Relaxed structures: Ca3AgIn2

In Ca3AgIn2, every In atom was replaced by Mg or Ga. Each began in the structure of Ca3AgIn2, and the atoms and the lattice relaxed within its symmetry.

Ca3AgIn2 (P4/mmm), relaxed in r2SCAN (our DFT code):
{"group": "P4/mmm", "cell": {"a": 3.75, "c": 11.612}, "sites": [["Ag", "1d", 0.5, 0.5, 0.5], ["Ca", "1a", 0, 0, 0], ["Ca", "2g", 0, 0, 0.3427], ["In", "2h", 0.5, 0.5, 0.1699]]}

Ca3AgIn2 (P4/mmm), relaxed in PBEsol (our DFT code):
{"group": "P4/mmm", "cell": {"a": 3.698, "c": 11.521}, "sites": [["Ag", "1d", 0.5, 0.5, 0.5], ["Ca", "1a", 0, 0, 0], ["Ca", "2g", 0, 0, 0.3436], ["In", "2h", 0.5, 0.5, 0.17]]}

Ca3AgIn2 (P4/mmm), relaxed in GAM (VASP):
{"group": "P4/mmm", "cell": {"a": 3.864, "c": 11.772}, "sites": [["Ag", "1d", 0.5, 0.5, 0.5], ["Ca", "1a", 0, 0, 0], ["Ca", "2g", 0, 0, 0.3392], ["In", "2h", 0.5, 0.5, 0.1659]]}

Ca3AgIn2 (P4/mmm), relaxed in LDA (Quantum ESPRESSO):
{"group": "P4/mmm", "cell": {"a": 3.636, "c": 11.28}, "sites": [["Ag", "1d", 0.5, 0.5, 0.5], ["Ca", "1a", 0, 0, 0], ["Ca", "2g", 0, 0, 0.3443], ["In", "2h", 0.5, 0.5, 0.1702]]}

Ca3AgIn2 (P4/mmm), relaxed in LAK (VASP):
{"group": "P4/mmm", "cell": {"a": 3.816, "c": 11.835}, "sites": [["Ag", "1d", 0.5, 0.5, 0.5], ["Ca", "1a", 0, 0, 0], ["Ca", "2g", 0, 0, 0.3415], ["In", "2h", 0.5, 0.5, 0.1689]]}

Ca3AgIn2 (P4/mmm), relaxed in HSEsol (our DFT code):
{"group": "P4/mmm", "cell": {"a": 3.785, "c": 11.216}, "sites": [["Ag", "1d", 0.5, 0.5, 0.5], ["Ca", "1a", 0, 0, 0], ["Ca", "2g", 0, 0, 0.3402], ["In", "2h", 0.5, 0.5, 0.1658]]}

Ca3AgIn2 (P4/mmm), relaxed in HSE06 (our DFT code):
{"group": "P4/mmm", "cell": {"a": 3.843, "c": 11.353}, "sites": [["Ag", "1d", 0.5, 0.5, 0.5], ["Ca", "1a", 0, 0, 0], ["Ca", "2g", 0, 0, 0.3393], ["In", "2h", 0.5, 0.5, 0.165]]}

Ca3AgMg2 (P4/mmm), relaxed in PBEsol (our DFT code):
{"group": "P4/mmm", "cell": {"a": 3.773, "c": 11.816}, "sites": [["Ag", "1d", 0.5, 0.5, 0.5], ["Ca", "1a", 0, 0, 0], ["Ca", "2g", 0, 0, 0.353], ["Mg", "2h", 0.5, 0.5, 0.1739]]}

Ca3AgMg2 (P4/mmm), relaxed in GAM (VASP):
{"group": "P4/mmm", "cell": {"a": 3.867, "c": 11.833}, "sites": [["Ag", "1d", 0.5, 0.5, 0.5], ["Ca", "1a", 0, 0, 0], ["Ca", "2g", 0, 0, 0.3386], ["Mg", "2h", 0.5, 0.5, 0.1671]]}

Ca3AgMg2 (P4/mmm), relaxed in LDA (Quantum ESPRESSO):
{"group": "P4/mmm", "cell": {"a": 3.704, "c": 11.597}, "sites": [["Ag", "1d", 0.5, 0.5, 0.5], ["Ca", "1a", 0, 0, 0], ["Ca", "2g", 0, 0, 0.3542], ["Mg", "2h", 0.5, 0.5, 0.1745]]}

Ca3AgMg2 (P4/mmm), relaxed in LAK (VASP):
{"group": "P4/mmm", "cell": {"a": 3.877, "c": 11.908}, "sites": [["Ag", "1d", 0.5, 0.5, 0.5], ["Ca", "1a", 0, 0, 0], ["Ca", "2g", 0, 0, 0.3449], ["Mg", "2h", 0.5, 0.5, 0.1696]]}

Ca3AgMg2 (P4/mmm), relaxed in HSEsol (our DFT code):
{"group": "P4/mmm", "cell": {"a": 3.793, "c": 12.037}, "sites": [["Ag", "1d", 0.5, 0.5, 0.5], ["Ca", "1a", 0, 0, 0], ["Ca", "2g", 0, 0, 0.3506], ["Mg", "2h", 0.5, 0.5, 0.1723]]}

Ca3AgMg2 (P4/mmm), relaxed in HSE06 (our DFT code):
{"group": "P4/mmm", "cell": {"a": 3.854, "c": 12.075}, "sites": [["Ag", "1d", 0.5, 0.5, 0.5], ["Ca", "1a", 0, 0, 0], ["Ca", "2g", 0, 0, 0.3479], ["Mg", "2h", 0.5, 0.5, 0.1705]]}

Ca3AgGa2 (P4/mmm), relaxed in PBEsol (our DFT code):
{"group": "P4/mmm", "cell": {"a": 3.63, "c": 10.815}, "sites": [["Ag", "1d", 0.5, 0.5, 0.5], ["Ca", "1a", 0, 0, 0], ["Ca", "2g", 0, 0, 0.3302], ["Ga", "2h", 0.5, 0.5, 0.1605]]}

Ca3AgGa2 (P4/mmm), relaxed in GAM (VASP):
{"group": "P4/mmm", "cell": {"a": 3.741, "c": 11.339}, "sites": [["Ag", "1d", 0.5, 0.5, 0.5], ["Ca", "1a", 0, 0, 0], ["Ca", "2g", 0, 0, 0.3282], ["Ga", "2h", 0.5, 0.5, 0.1591]]}

Ca3AgGa2 (P4/mmm), relaxed in LDA (Quantum ESPRESSO):
{"group": "P4/mmm", "cell": {"a": 3.564, "c": 10.62}, "sites": [["Ag", "1d", 0.5, 0.5, 0.5], ["Ca", "1a", 0, 0, 0], ["Ca", "2g", 0, 0, 0.3308], ["Ga", "2h", 0.5, 0.5, 0.1608]]}

Ca3AgGa2 (P4/mmm), relaxed in LAK (VASP):
{"group": "P4/mmm", "cell": {"a": 3.723, "c": 11.093}, "sites": [["Ag", "1d", 0.5, 0.5, 0.5], ["Ca", "1a", 0, 0, 0], ["Ca", "2g", 0, 0, 0.3268], ["Ga", "2h", 0.5, 0.5, 0.1595]]}

Ca3AgGa2 (P4/mmm), relaxed in HSEsol (our DFT code):
{"group": "P4/mmm", "cell": {"a": 3.661, "c": 10.85}, "sites": [["Ag", "1d", 0.5, 0.5, 0.5], ["Ca", "1a", 0, 0, 0], ["Ca", "2g", 0, 0, 0.3284], ["Ga", "2h", 0.5, 0.5, 0.159]]}

Ca3AgGa2 (P4/mmm), relaxed in HSE06 (our DFT code):
{"group": "P4/mmm", "cell": {"a": 3.712, "c": 10.998}, "sites": [["Ag", "1d", 0.5, 0.5, 0.5], ["Ca", "1a", 0, 0, 0], ["Ca", "2g", 0, 0, 0.3279], ["Ga", "2h", 0.5, 0.5, 0.1589]]}

Ca3AgMg2 (P4/mmm), held on the lattice of Ca3AgIn2, relaxed in r2SCAN (our DFT code):
{"group": "P4/mmm", "cell": {"a": 3.752, "c": 11.604}, "sites": [["Ag", "1d", 0.5, 0.5, 0.5], ["Ca", "1a", 0, 0, 0], ["Ca", "2g", 0, 0, 0.3509], ["Mg", "2h", 0.5, 0.5, 0.1727]]}

Ca3AgMg2 (P4/mmm), held on the lattice of Ca3AgIn2, relaxed in PBEsol (our DFT code):
{"group": "P4/mmm", "cell": {"a": 3.698, "c": 11.521}, "sites": [["Ag", "1d", 0.5, 0.5, 0.5], ["Ca", "1a", 0, 0, 0], ["Ca", "2g", 0, 0, 0.3518], ["Mg", "2h", 0.5, 0.5, 0.1734]]}

Ca3AgMg2 (P4/mmm), held on the lattice of Ca3AgIn2, relaxed in GAM (VASP):
{"group": "P4/mmm", "cell": {"a": 3.864, "c": 11.772}, "sites": [["Ag", "1d", 0.5, 0.5, 0.5], ["Ca", "1a", 0, 0, 0], ["Ca", "2g", 0, 0, 0.3386], ["Mg", "2h", 0.5, 0.5, 0.1671]]}

Ca3AgMg2 (P4/mmm), held on the lattice of Ca3AgIn2, relaxed in LDA (Quantum ESPRESSO):
{"group": "P4/mmm", "cell": {"a": 3.634, "c": 11.294}, "sites": [["Ag", "1d", 0.5, 0.5, 0.5], ["Ca", "1a", 0, 0, 0], ["Ca", "2g", 0, 0, 0.3525], ["Mg", "2h", 0.5, 0.5, 0.1739]]}

Ca3AgMg2 (P4/mmm), held on the lattice of Ca3AgIn2, relaxed in LAK (VASP):
{"group": "P4/mmm", "cell": {"a": 3.818, "c": 11.825}, "sites": [["Ag", "1d", 0.5, 0.5, 0.5], ["Ca", "1a", 0, 0, 0], ["Ca", "2g", 0, 0, 0.3451], ["Mg", "2h", 0.5, 0.5, 0.1696]]}

Ca3AgMg2 (P4/mmm), held on the lattice of Ca3AgIn2, relaxed in HSEsol (our DFT code):
{"group": "P4/mmm", "cell": {"a": 3.785, "c": 11.216}, "sites": [["Ag", "1d", 0.5, 0.5, 0.5], ["Ca", "1a", 0, 0, 0], ["Ca", "2g", 0, 0, 0.3467], ["Mg", "2h", 0.5, 0.5, 0.1701]]}

Ca3AgMg2 (P4/mmm), held on the lattice of Ca3AgIn2, relaxed in HSE06 (our DFT code):
{"group": "P4/mmm", "cell": {"a": 3.843, "c": 11.352}, "sites": [["Ag", "1d", 0.5, 0.5, 0.5], ["Ca", "1a", 0, 0, 0], ["Ca", "2g", 0, 0, 0.345], ["Mg", "2h", 0.5, 0.5, 0.1688]]}
